Relaxed structures: Ba2Li6In

A uniaxial stress strained Ba2Li6In along [0001]. Positive strain is tensile. Indices refer to the conventional cell of the ordered crystal (P-3m1). The atoms and the rest of the lattice relaxed, so that the only stress is the imposed one.

Ba2Li6In (P-3m1), relaxed in r2SCAN (our DFT code) (doubtful: the k-mesh, or the interpolation on it, may be too coarse):
{"group": "P-3m1", "cell": {"a": 6.457, "c": 7.318}, "sites": [["Ba", "2d", "1/3", "2/3", 0.132], ["In", "1a", 0, 0, 0], ["Li", "6i", 0.164, 0.328, 0.6632]]}

Ba2Li6In (P-3m1), relaxed in r2SCAN+D3(BJ)-ATM (our DFT code) (doubtful: the k-mesh, or the interpolation on it, may be too coarse):
{"group": "P-3m1", "cell": {"a": 6.407, "c": 7.223}, "sites": [["Ba", "2d", "1/3", "2/3", 0.133], ["In", "1a", 0, 0, 0], ["Li", "6i", 0.1649, 0.3298, 0.6624]]}

Ba2Li6In (P-3m1), relaxed in HISS (our DFT code) (doubtful: the k-mesh, or the interpolation on it, may be too coarse):
{"group": "P-3m1", "cell": {"a": 6.462, "c": 7.361}, "sites": [["Ba", "2d", "1/3", "2/3", 0.1325], ["In", "1a", 0, 0, 0], ["Li", "6i", 0.1632, 0.3264, 0.6638]]}

Ba2Li6In (P-3m1), relaxed in HSE06 (our DFT code) (doubtful: the k-mesh, or the interpolation on it, may be too coarse):
{"group": "P-3m1", "cell": {"a": 6.442, "c": 7.332}, "sites": [["Ba", "2d", "1/3", "2/3", 0.1326], ["In", "1a", 0, 0, 0], ["Li", "6i", 0.1634, 0.3269, 0.6632]]}

Ba2Li6In (P-3m1), relaxed in LDA (SIESTA) (doubtful: the k-mesh, or the interpolation on it, may be too coarse):
{"group": "P-3m1", "cell": {"a": 6.222, "c": 7.05}, "sites": [["Ba", "2d", "1/3", "2/3", 0.1262], ["In", "1a", 0, 0, 0], ["Li", "6i", 0.1673, 0.3346, 0.6611]]}

Ba2Li6In (P-3m1), -3% uniaxial strain along [0001], relaxed in r2SCAN (our DFT code) (doubtful):
{"group": "P-3m1", "cell": {"a": 6.544, "c": 7.095}, "sites": [["Ba", "2d", "1/3", "2/3", 0.1349], ["In", "1a", 0, 0, 0], ["Li", "6i", 0.1653, 0.3307, 0.6633]]}

Ba2Li6In (P-3m1), -3% uniaxial strain along [0001], relaxed in PBEsol (our DFT code) (doubtful: the k-mesh, or the interpolation on it, may be too coarse):
{"group": "P-3m1", "cell": {"a": 6.405, "c": 6.998}, "sites": [["Ba", "2d", "1/3", "2/3", 0.13], ["In", "1a", 0, 0, 0], ["Li", "6i", 0.1676, 0.3353, 0.6621]]}

Ba2Li6In (P-3m1), -3% uniaxial strain along [0001], relaxed in r2SCAN+D3(BJ)-ATM (our DFT code) (doubtful: the k-mesh, or the interpolation on it, may be too coarse):
{"group": "P-3m1", "cell": {"a": 6.491, "c": 7.011}, "sites": [["Ba", "2d", "1/3", "2/3", 0.1352], ["In", "1a", 0, 0, 0], ["Li", "6i", 0.1661, 0.3322, 0.6624]]}

Ba2Li6In (P-3m1), -3% uniaxial strain along [0001], relaxed in HISS (our DFT code) (doubtful: the k-mesh, or the interpolation on it, may be too coarse):
{"group": "P-3m1", "cell": {"a": 6.548, "c": 7.139}, "sites": [["Ba", "2d", "1/3", "2/3", 0.1352], ["In", "1a", 0, 0, 0], ["Li", "6i", 0.1649, 0.3299, 0.6636]]}

Ba2Li6In (P-3m1), -3% uniaxial strain along [0001], relaxed in HSE06 (our DFT code) (doubtful: the k-mesh, or the interpolation on it, may be too coarse):
{"group": "P-3m1", "cell": {"a": 6.531, "c": 7.11}, "sites": [["Ba", "2d", "1/3", "2/3", 0.1352], ["In", "1a", 0, 0, 0], ["Li", "6i", 0.1652, 0.3305, 0.663]]}

Ba2Li6In (P-3m1), -3% uniaxial strain along [0001], relaxed in LDA (SIESTA) (doubtful: the k-mesh, or the interpolation on it, may be too coarse):
{"group": "P-3m1", "cell": {"a": 6.3, "c": 6.838}, "sites": [["Ba", "2d", "1/3", "2/3", 0.1287], ["In", "1a", 0, 0, 0], ["Li", "6i", 0.1689, 0.3378, 0.6608]]}

Ba2Li6In (P-3m1), -1.5% uniaxial strain along [0001], relaxed in r2SCAN (our DFT code) (doubtful):
{"group": "P-3m1", "cell": {"a": 6.497, "c": 7.204}, "sites": [["Ba", "2d", "1/3", "2/3", 0.1337], ["In", "1a", 0, 0, 0], ["Li", "6i", 0.1647, 0.3293, 0.6634]]}

Ba2Li6In (P-3m1), -1.5% uniaxial strain along [0001], relaxed in PBEsol (our DFT code) (doubtful: the k-mesh, or the interpolation on it, may be too coarse):
{"group": "P-3m1", "cell": {"a": 6.362, "c": 7.106}, "sites": [["Ba", "2d", "1/3", "2/3", 0.1286], ["In", "1a", 0, 0, 0], ["Li", "6i", 0.1669, 0.3337, 0.6622]]}

Ba2Li6In (P-3m1), -1.5% uniaxial strain along [0001], relaxed in r2SCAN+D3(BJ)-ATM (our DFT code) (doubtful: the k-mesh, or the interpolation on it, may be too coarse):
{"group": "P-3m1", "cell": {"a": 6.446, "c": 7.119}, "sites": [["Ba", "2d", "1/3", "2/3", 0.1343], ["In", "1a", 0, 0, 0], ["Li", "6i", 0.1655, 0.331, 0.6625]]}

Ba2Li6In (P-3m1), -1.5% uniaxial strain along [0001], relaxed in HISS (our DFT code) (doubtful: the k-mesh, or the interpolation on it, may be too coarse):
{"group": "P-3m1", "cell": {"a": 6.5, "c": 7.249}, "sites": [["Ba", "2d", "1/3", "2/3", 0.1342], ["In", "1a", 0, 0, 0], ["Li", "6i", 0.164, 0.3279, 0.6638]]}

Ba2Li6In (P-3m1), -1.5% uniaxial strain along [0001], relaxed in HSE06 (our DFT code) (doubtful: the k-mesh, or the interpolation on it, may be too coarse):
{"group": "P-3m1", "cell": {"a": 6.481, "c": 7.22}, "sites": [["Ba", "2d", "1/3", "2/3", 0.1343], ["In", "1a", 0, 0, 0], ["Li", "6i", 0.1642, 0.3284, 0.6633]]}

Ba2Li6In (P-3m1), -1.5% uniaxial strain along [0001], relaxed in LDA (SIESTA) (doubtful: the k-mesh, or the interpolation on it, may be too coarse):
{"group": "P-3m1", "cell": {"a": 6.259, "c": 6.944}, "sites": [["Ba", "2d", "1/3", "2/3", 0.1277], ["In", "1a", 0, 0, 0], ["Li", "6i", 0.1682, 0.3364, 0.661]]}

Ba2Li6In (P-3m1), +1.5% uniaxial strain along [0001], relaxed in r2SCAN (our DFT code) (doubtful):
{"group": "P-3m1", "cell": {"a": 6.428, "c": 7.424}, "sites": [["Ba", "2d", "1/3", "2/3", 0.13], ["In", "1a", 0, 0, 0], ["Li", "6i", 0.1637, 0.3273, 0.6629]]}

Ba2Li6In (P-3m1), +1.5% uniaxial strain along [0001], relaxed in PBEsol (our DFT code) (doubtful: the k-mesh, or the interpolation on it, may be too coarse):
{"group": "P-3m1", "cell": {"a": 6.296, "c": 7.322}, "sites": [["Ba", "2d", "1/3", "2/3", 0.1248], ["In", "1a", 0, 0, 0], ["Li", "6i", 0.1655, 0.331, 0.6619]]}

Ba2Li6In (P-3m1), +1.5% uniaxial strain along [0001], relaxed in r2SCAN+D3(BJ)-ATM (our DFT code) (doubtful: the k-mesh, or the interpolation on it, may be too coarse):
{"group": "P-3m1", "cell": {"a": 6.374, "c": 7.336}, "sites": [["Ba", "2d", "1/3", "2/3", 0.1311], ["In", "1a", 0, 0, 0], ["Li", "6i", 0.1644, 0.3288, 0.662]]}

Ba2Li6In (P-3m1), +1.5% uniaxial strain along [0001], relaxed in HISS (our DFT code) (doubtful: the k-mesh, or the interpolation on it, may be too coarse):
{"group": "P-3m1", "cell": {"a": 6.435, "c": 7.47}, "sites": [["Ba", "2d", "1/3", "2/3", 0.1303], ["In", "1a", 0, 0, 0], ["Li", "6i", 0.1628, 0.3256, 0.6635]]}

Ba2Li6In (P-3m1), +1.5% uniaxial strain along [0001], relaxed in HSE06 (our DFT code) (doubtful: the k-mesh, or the interpolation on it, may be too coarse):
{"group": "P-3m1", "cell": {"a": 6.415, "c": 7.44}, "sites": [["Ba", "2d", "1/3", "2/3", 0.1306], ["In", "1a", 0, 0, 0], ["Li", "6i", 0.163, 0.3261, 0.6629]]}

Ba2Li6In (P-3m1), +1.5% uniaxial strain along [0001], relaxed in LDA (SIESTA) (doubtful: the k-mesh, or the interpolation on it, may be too coarse):
{"group": "P-3m1", "cell": {"a": 6.192, "c": 7.155}, "sites": [["Ba", "2d", "1/3", "2/3", 0.1244], ["In", "1a", 0, 0, 0], ["Li", "6i", 0.1666, 0.3331, 0.6611]]}

Ba2Li6In (P-3m1), +3% uniaxial strain along [0001], relaxed in r2SCAN (our DFT code) (doubtful):
{"group": "P-3m1", "cell": {"a": 6.404, "c": 7.533}, "sites": [["Ba", "2d", "1/3", "2/3", 0.1275], ["In", "1a", 0, 0, 0], ["Li", "6i", 0.1634, 0.3267, 0.6624]]}

Ba2Li6In (P-3m1), +3% uniaxial strain along [0001], relaxed in PBEsol (our DFT code) (doubtful: the k-mesh, or the interpolation on it, may be too coarse):
{"group": "P-3m1", "cell": {"a": 6.272, "c": 7.43}, "sites": [["Ba", "2d", "1/3", "2/3", 0.1223], ["In", "1a", 0, 0, 0], ["Li", "6i", 0.165, 0.33, 0.6615]]}

Ba2Li6In (P-3m1), +3% uniaxial strain along [0001], relaxed in r2SCAN+D3(BJ)-ATM (our DFT code) (doubtful: the k-mesh, or the interpolation on it, may be too coarse):
{"group": "P-3m1", "cell": {"a": 6.349, "c": 7.444}, "sites": [["Ba", "2d", "1/3", "2/3", 0.1289], ["In", "1a", 0, 0, 0], ["Li", "6i", 0.1641, 0.3282, 0.6616]]}

Ba2Li6In (P-3m1), +3% uniaxial strain along [0001], relaxed in HISS (our DFT code) (doubtful: the k-mesh, or the interpolation on it, may be too coarse):
{"group": "P-3m1", "cell": {"a": 6.414, "c": 7.58}, "sites": [["Ba", "2d", "1/3", "2/3", 0.1278], ["In", "1a", 0, 0, 0], ["Li", "6i", 0.1625, 0.325, 0.6631]]}

Ba2Li6In (P-3m1), +3% uniaxial strain along [0001], relaxed in HSE06 (our DFT code) (doubtful: the k-mesh, or the interpolation on it, may be too coarse):
{"group": "P-3m1", "cell": {"a": 6.395, "c": 7.55}, "sites": [["Ba", "2d", "1/3", "2/3", 0.128], ["In", "1a", 0, 0, 0], ["Li", "6i", 0.1626, 0.3252, 0.6625]]}

Ba2Li6In (P-3m1), +3% uniaxial strain along [0001], relaxed in LDA (SIESTA) (doubtful: the k-mesh, or the interpolation on it, may be too coarse):
{"group": "P-3m1", "cell": {"a": 6.166, "c": 7.261}, "sites": [["Ba", "2d", "1/3", "2/3", 0.1224], ["In", "1a", 0, 0, 0], ["Li", "6i", 0.1659, 0.3318, 0.6609]]}

Ba2Li6In (P-3m1), +3% uniaxial strain along [0001], other dimensions held, relaxed in r2SCAN (our DFT code) (doubtful):
{"group": "P-3m1", "cell": {"a": 6.459, "c": 7.533}, "sites": [["Ba", "2d", "1/3", "2/3", 0.1279], ["In", "1a", 0, 0, 0], ["Li", "6i", 0.163, 0.3261, 0.6632]]}

Ba2Li6In (P-3m1), +3% uniaxial strain along [0001], other dimensions held, relaxed in PBEsol (our DFT code) (doubtful: the k-mesh, or the interpolation on it, may be too coarse):
{"group": "P-3m1", "cell": {"a": 6.325, "c": 7.43}, "sites": [["Ba", "2d", "1/3", "2/3", 0.1228], ["In", "1a", 0, 0, 0], ["Li", "6i", 0.1648, 0.3296, 0.6623]]}

Ba2Li6In (P-3m1), +3% uniaxial strain along [0001], other dimensions held, relaxed in r2SCAN+D3(BJ)-ATM (our DFT code) (doubtful: the k-mesh, or the interpolation on it, may be too coarse):
{"group": "P-3m1", "cell": {"a": 6.405, "c": 7.444}, "sites": [["Ba", "2d", "1/3", "2/3", 0.1292], ["In", "1a", 0, 0, 0], ["Li", "6i", 0.1638, 0.3276, 0.6623]]}

Ba2Li6In (P-3m1), +3% uniaxial strain along [0001], other dimensions held, relaxed in HISS (our DFT code) (doubtful: the k-mesh, or the interpolation on it, may be too coarse):
{"group": "P-3m1", "cell": {"a": 6.464, "c": 7.58}, "sites": [["Ba", "2d", "1/3", "2/3", 0.1281], ["In", "1a", 0, 0, 0], ["Li", "6i", 0.1622, 0.3244, 0.6638]]}

Ba2Li6In (P-3m1), +3% uniaxial strain along [0001], other dimensions held, relaxed in HSE06 (our DFT code) (doubtful: the k-mesh, or the interpolation on it, may be too coarse):
{"group": "P-3m1", "cell": {"a": 6.443, "c": 7.55}, "sites": [["Ba", "2d", "1/3", "2/3", 0.1283], ["In", "1a", 0, 0, 0], ["Li", "6i", 0.1622, 0.3245, 0.6632]]}

Ba2Li6In (P-3m1), +3% uniaxial strain along [0001], other dimensions held, relaxed in LDA (SIESTA) (doubtful: the k-mesh, or the interpolation on it, may be too coarse):
{"group": "P-3m1", "cell": {"a": 6.222, "c": 7.261}, "sites": [["Ba", "2d", "1/3", "2/3", 0.1227], ["In", "1a", 0, 0, 0], ["Li", "6i", 0.1657, 0.3314, 0.6618]]}
